Relaxed structures: Ba3Ga2O6

Hydrostatic pressure was applied to Ba3Ga2O6. The atoms and the lattice relaxed at each pressure.

Ba3Ga2O6 (I4/mmm), unstable to distortion according to a learned potential, relaxed in PBEsol (VASP):
{"group": "I4/mmm", "cell": {"a": 3.949, "c": 21.411}, "sites": [["Ba", "2a", 0, 0, 0], ["Ba", "4e", 0, 0, 0.1819], ["Ga", "4e", 0, 0, 0.3945], ["O", "4e", 0, 0, 0.307], ["O", "8g", 0, 0.5, 0.087]]}

Ba3Ga2O6 (I4/mmm), at 5 GPa, relaxed in r2SCAN (VASP):
{"group": "I4/mmm", "cell": {"a": 3.915, "c": 21.317}, "sites": [["Ba", "2a", 0, 0, 0], ["Ba", "4e", 0, 0, 0.1828], ["Ga", "4e", 0, 0, 0.3951], ["O", "4e", 0, 0, 0.3073], ["O", "8g", 0, 0.5, 0.087]]}

Ba3Ga2O6 (I4/mmm), at 5 GPa, relaxed in PBEsol (VASP):
{"group": "I4/mmm", "cell": {"a": 3.898, "c": 21.08}, "sites": [["Ba", "2a", 0, 0, 0], ["Ba", "4e", 0, 0, 0.1825], ["Ga", "4e", 0, 0, 0.395], ["O", "4e", 0, 0, 0.3063], ["O", "8g", 0, 0.5, 0.0867]]}

Ba3Ga2O6 (I4/mmm), at 10 GPa, relaxed in r2SCAN (VASP):
{"group": "I4/mmm", "cell": {"a": 3.873, "c": 21.034}, "sites": [["Ba", "2a", 0, 0, 0], ["Ba", "4e", 0, 0, 0.1832], ["Ga", "4e", 0, 0, 0.3956], ["O", "4e", 0, 0, 0.3068], ["O", "8g", 0, 0.5, 0.0868]]}

Ba3Ga2O6 (I4/mmm), at 10 GPa, relaxed in PBEsol (VASP):
{"group": "I4/mmm", "cell": {"a": 3.855, "c": 20.811}, "sites": [["Ba", "2a", 0, 0, 0], ["Ba", "4e", 0, 0, 0.1829], ["Ga", "4e", 0, 0, 0.3954], ["O", "4e", 0, 0, 0.3059], ["O", "8g", 0, 0.5, 0.0865]]}

Ba3Ga2O6 (I4/mmm), at 20 GPa, relaxed in r2SCAN (VASP):
{"group": "I4/mmm", "cell": {"a": 3.804, "c": 20.599}, "sites": [["Ba", "2a", 0, 0, 0], ["Ba", "4e", 0, 0, 0.1836], ["Ga", "4e", 0, 0, 0.3961], ["O", "4e", 0, 0, 0.3062], ["O", "8g", 0, 0.5, 0.0865]]}

Ba3Ga2O6 (I4/mmm), at 20 GPa, relaxed in PBEsol (VASP):
{"group": "I4/mmm", "cell": {"a": 3.786, "c": 20.376}, "sites": [["Ba", "2a", 0, 0, 0], ["Ba", "4e", 0, 0, 0.1833], ["Ga", "4e", 0, 0, 0.3962], ["O", "4e", 0, 0, 0.3054], ["O", "8g", 0, 0.5, 0.0862]]}
